Relaxed structures: TiTaCAl

Films of TiTaCAl with (11-20) faces were cut to different thicknesses. Each has the bulk's composition, and bare surfaces. The in-plane lattice was held at the bulk's, and all atoms relaxed.

The (11-20) surface of TiTaCAl (R3m), 4.6 Å film, relaxed in PBE (Quantum ESPRESSO):
12
Lattice="7.2482 -0.0004 0 -1.2958 5.1481 0 0 0 16.0668" pbc="T T F"
Ti 4.306 0.093 6.525
C 4.436 3.821 6.5
Al 1.453 1.31 6.628
Ta 5.997 2.51 6.638
C 5.035 1.24 8.033
Ti 3.474 2.705 8.033
Al 0.902 3.946 8.033
Ta 5.437 4.953 8.033
Al 1.453 1.31 9.438
Ta 5.997 2.51 9.429
Ti 4.306 0.093 9.542
C 4.436 3.821 9.567

The (11-20) surface of TiTaCAl (R3m), 6.1 Å film, relaxed in PBE (Quantum ESPRESSO):
16
Lattice="7.2482 -0.0004 0 -1.2958 5.1481 0 0 0 17.6002" pbc="T T F"
Ti 4.294 0.104 6.49
C 4.454 3.828 6.512
Ta 5.999 2.487 6.581
Al 1.479 1.297 6.775
C 5.054 1.268 8.004
Ti 3.516 2.729 8.025
Al 0.855 3.892 7.952
Ta 5.406 4.986 8.026
Ti 4.164 0.155 9.575
Al 1.503 1.318 9.648
Ta 6.054 2.412 9.574
C 4.406 3.842 9.596
Al 0.831 3.871 10.826
Ta 5.351 5.061 11.019
C 5.102 1.254 11.088
Ti 3.646 2.678 11.11

The (11-20) surface of TiTaCAl (R3m), 7.7 Å film, relaxed in PBE (Quantum ESPRESSO):
20
Lattice="7.2482 -0.0004 0 -1.2958 5.1481 0 0 0 19.1337" pbc="T T F"
Ti 4.272 0.083 6.526
C 4.452 3.829 6.488
Ta 6.04 2.528 6.622
Al 1.481 1.278 6.705
C 5.054 1.272 7.997
Ti 3.503 2.711 7.977
Al 0.869 3.906 8.016
Ta 5.42 4.99 7.992
Ti 4.209 0.161 9.567
Al 1.487 1.271 9.567
Ta 6.023 2.428 9.567
C 4.394 3.846 9.567
C 5.054 1.272 11.137
Al 0.869 3.906 11.117
Ta 5.42 4.99 11.141
Ti 3.503 2.711 11.156
Al 1.481 1.278 12.428
Ta 6.04 2.528 12.511
Ti 4.272 0.083 12.607
C 4.452 3.829 12.645

The (11-20) surface of TiTaCAl (R3m), 9.2 Å film, relaxed in PBE (Quantum ESPRESSO):
24
Lattice="7.2482 -0.0004 0 -1.2958 5.1481 0 0 0 20.6671" pbc="T T F"
Ti 4.276 0.076 6.531
C 4.457 3.828 6.505
Ta 6.047 2.527 6.639
Al 1.487 1.279 6.703
C 5.052 1.266 7.998
Ti 3.5 2.71 7.987
Al 0.868 3.913 7.963
Ta 5.428 4.995 8.002
Ti 4.184 0.154 9.544
Ta 6.05 2.433 9.54
Al 1.486 1.284 9.612
C 4.401 3.847 9.568
C 5.049 1.273 11.099
Ti 3.536 2.728 11.123
Al 0.838 3.858 11.055
Ta 5.402 5.007 11.127
Ti 4.148 0.136 12.68
Al 1.516 1.339 12.704
Ta 6.076 2.421 12.665
C 4.404 3.84 12.669
Al 0.839 3.853 13.964
Ta 5.399 5.101 14.028
Ti 3.628 2.65 14.136
C 5.105 1.254 14.162
